Relaxed structures: Sr2IrNi

One point defect at a time was put into Sr2IrNi: Sr vacancy (site 2 of 2); Sr interstitial. The perfect cell has 28 atoms. Its lattice was held, and the atoms relaxed.

A neutral Sr vacancy (site 2 of 2) in Sr2IrNi (R3m), 28-atom cell, spin-polarized, relaxed in r2SCAN:
{"group": "R3", "cell": {"a": 11.057, "c": 24.358}, "sites": [["Ir", "3a", 0, 0, 0.3932], ["Ir", "9b", 0.0469, 0.8109, 0.0618], ["Ir", "9b", 0.1421, 0.4284, 0.3941], ["Ni", "3a", 0, 0, 0.7275], ["Ni", "9b", 0.0457, 0.8067, 0.3938], ["Ni", "9b", 0.1452, 0.4319, 0.7281], ["Sr", "3a", 0, 0, 0.1433], ["Sr", "9b", 0.048, 0.8072, 0.8081], ["Sr", "9b", 0.0509, 0.8089, 0.6462], ["Sr", "9b", 0.1417, 0.4247, 0.979], ["Sr", "9b", 0.1446, 0.4282, 0.1416]]}

A neutral Sr vacancy (site 2 of 2) in Sr2IrNi (R3m), 28-atom cell, spin-polarized, relaxed in PBEsol:
{"group": "R3", "cell": {"a": 10.992, "c": 23.794}, "sites": [["Ir", "3a", 0, 0, 0.6072], ["Ir", "9b", 0.0472, 0.2384, 0.2725], ["Ir", "9b", 0.1438, 0.7138, 0.605], ["Ni", "3a", 0, 0, 0.2722], ["Ni", "9b", 0.047, 0.2361, 0.9388], ["Ni", "9b", 0.1418, 0.7136, 0.2728], ["Sr", "3a", 0, 0, 0.8573], ["Sr", "9b", 0.0504, 0.2389, 0.5247], ["Sr", "9b", 0.0507, 0.2427, 0.6877], ["Sr", "9b", 0.1406, 0.7151, 0.8582], ["Sr", "9b", 0.142, 0.7173, 0.0207]]}

A neutral Sr interstitial in Sr2IrNi (R3m), 28-atom cell, relaxed in r2SCAN:
{"group": "R3", "cell": {"a": 11.057, "c": 24.358}, "sites": [["Ir", "3a", 0, 0, 0.6959], ["Ir", "9b", 0.0505, 0.8105, 0.3449], ["Ir", "9b", 0.1444, 0.4304, 0.6798], ["Ni", "3a", 0, 0, 0.0117], ["Ni", "9b", 0.0473, 0.8125, 0.6874], ["Ni", "9b", 0.1476, 0.4278, 0.01], ["Sr", "3a", 0, 0, 0.2624], ["Sr", "3a", 0, 0, 0.4247], ["Sr", "3a", 0, 0, 0.8129], ["Sr", "9b", 0.0374, 0.8022, 0.0956], ["Sr", "9b", 0.0445, 0.8, 0.9338], ["Sr", "9b", 0.1025, 0.379, 0.4269], ["Sr", "9b", 0.1431, 0.4343, 0.2683]]}

A neutral Sr interstitial in Sr2IrNi (R3m), 28-atom cell, relaxed in PBEsol:
{"group": "R3", "cell": {"a": 10.992, "c": 23.794}, "sites": [["Ir", "3a", 0, 0, 0.3039], ["Ir", "9b", 0.0472, 0.2363, 0.9871], ["Ir", "9b", 0.1439, 0.7171, 0.3219], ["Ni", "3a", 0, 0, 0.9888], ["Ni", "9b", 0.0526, 0.2388, 0.657], ["Ni", "9b", 0.1456, 0.7141, 0.9791], ["Sr", "3a", 0, 0, 0.1855], ["Sr", "3a", 0, 0, 0.5748], ["Sr", "3a", 0, 0, 0.7383], ["Sr", "9b", 0.0424, 0.2315, 0.3988], ["Sr", "9b", 0.046, 0.436, 0.9055], ["Sr", "9b", 0.1324, 0.7108, 0.7336], ["Sr", "9b", 0.1362, 0.705, 0.5707]]}
